Computed properties of TiCoIr (Imma)

TiCoIr was modelled from NbCo2 (Fd-3m) by replacing Nb by W, then replacing 50% of the Co by Ir in an ordered pattern, then replacing W by Ti.

PBEsol: plane-wave DFT, gave the structure
SevenNet-l3i5: machine-learned potential, relaxed for itself

Computing times, on virtual CPUs of a shared Intel Xeon (Granite Rapids) server
Method | k-points | One run
PBEsol | 10×10×10 | 3.1 min on 1 CPU
r2SCAN | 10×10×10 | 2.8 min on 1 CPU
SevenNet-l3i5 | n/a | under 1 s on 1 CPU
One run is the wall time to compute the 6-atom cell from scratch, at fixed geometry with those k-points, plus any analysis of its bands, orbitals and charges, which differs between methods.

A machine-learned potential finds that this structure, once disturbed, distorts and gains at least 99 meV per atom. The properties listed below are for a state with no moment on Co. The density of states is a broadened average over interpolated bands, and can be 20% or more from the value at the Fermi level itself.

The crystal is orthorhombic (Imma). Its primitive cell in fractional coordinates:
a, b, c = 5.096, 4.858, 4.858 Å; α, β, γ = 57.78°, 58.37°, 58.37°
Ir 0.625 0.625 0.625
Ir 0.125 0.625 0.625
Co 0.625 0.125 0.625
Co 0.625 0.625 0.125
Ti 0.9948 0.0052 0.0052
Ti 0.2552 0.2448 0.2448

Method | Formation energy (eV/atom) | Volume per atom (Å³) | Bulk modulus (GPa) | Density of states at E_F (states/eV per atom)
PBEsol | −0.449 | 13.58 | n/a | 1.33
SevenNet-l3i5 | −0.470 | 14.07 | 203 | n/a

It has no band gap in PBEsol, and the states at the Fermi level are mainly Co d and Ti d.

At 0 K, SevenNet-l3i5 finds it unstable, with imaginary vibration at the zone centre (down to 78i cm⁻¹).